Relaxed structures: HfGe2NbO8

A uniaxial stress strained HfGe2NbO8 along [010]. Positive strain is tensile. Indices refer to the conventional cell of the ordered crystal (C222). On the tetragonal axes of the simpler crystal in which Nb and Hf aren't told apart, [010] is of the type <001>. The atoms and the rest of the lattice relaxed, so that the only stress is the imposed one.

HfGe2NbO8 (C222), -2.4% uniaxial strain along [010], relaxed in PBE (Quantum ESPRESSO):
{"group": "C222", "cell": {"a": 5.541, "b": 9.955, "c": 5.541}, "sites": [["Ge", "4k", 0.25, 0.25, 0.747], ["Hf", "2c", 0, 0.5, 0.5], ["Nb", "2a", 0, 0, 0], ["O", "4g", 0, 0.2071, 0], ["O", "4h", 0, 0.2875, 0.5], ["O", "8l", 0.2451, 0.0471, 0.7561]]}

HfGe2NbO8 (C222), -1.2% uniaxial strain along [010], relaxed in PBE (Quantum ESPRESSO):
{"group": "C222", "cell": {"a": 5.523, "b": 10.078, "c": 5.522}, "sites": [["Ge", "4k", 0.25, 0.25, 0.7471], ["Hf", "2c", 0, 0.5, 0.5], ["Nb", "2a", 0, 0, 0], ["O", "4g", 0, 0.2056, 0], ["O", "4h", 0, 0.2892, 0.5], ["O", "8l", 0.2449, 0.0479, 0.7562]]}

HfGe2NbO8 (C222), +1.2% uniaxial strain along [010], relaxed in PBE (Quantum ESPRESSO):
{"group": "C222", "cell": {"a": 5.486, "b": 10.323, "c": 5.486}, "sites": [["Ge", "4k", 0.25, 0.25, 0.7474], ["Hf", "2c", 0, 0.5, 0.5], ["Nb", "2a", 0, 0, 0], ["O", "4g", 0, 0.2026, 0], ["O", "4h", 0, 0.2927, 0.5], ["O", "8l", 0.2444, 0.0492, 0.7564]]}

HfGe2NbO8 (C222), +2.4% uniaxial strain along [010], relaxed in PBE (Quantum ESPRESSO):
{"group": "C222", "cell": {"a": 5.469, "b": 10.445, "c": 5.468}, "sites": [["Ge", "4k", 0.25, 0.25, 0.7475], ["Hf", "2c", 0, 0.5, 0.5], ["Nb", "2a", 0, 0, 0], ["O", "4g", 0, 0.2013, 0], ["O", "4h", 0, 0.2943, 0.5], ["O", "8l", 0.2442, 0.0498, 0.7565]]}

HfGe2NbO8 (C222), +2.4% uniaxial strain along [010], other dimensions held, relaxed in PBE (Quantum ESPRESSO):
{"group": "C222", "cell": {"a": 5.504, "b": 10.445, "c": 5.504}, "sites": [["Ge", "4k", 0.25, 0.25, 0.7473], ["Hf", "2c", 0, 0.5, 0.5], ["Nb", "2a", 0, 0, 0], ["O", "4g", 0, 0.201, 0], ["O", "4h", 0, 0.2945, 0.5], ["O", "8l", 0.244, 0.0492, 0.7566]]}
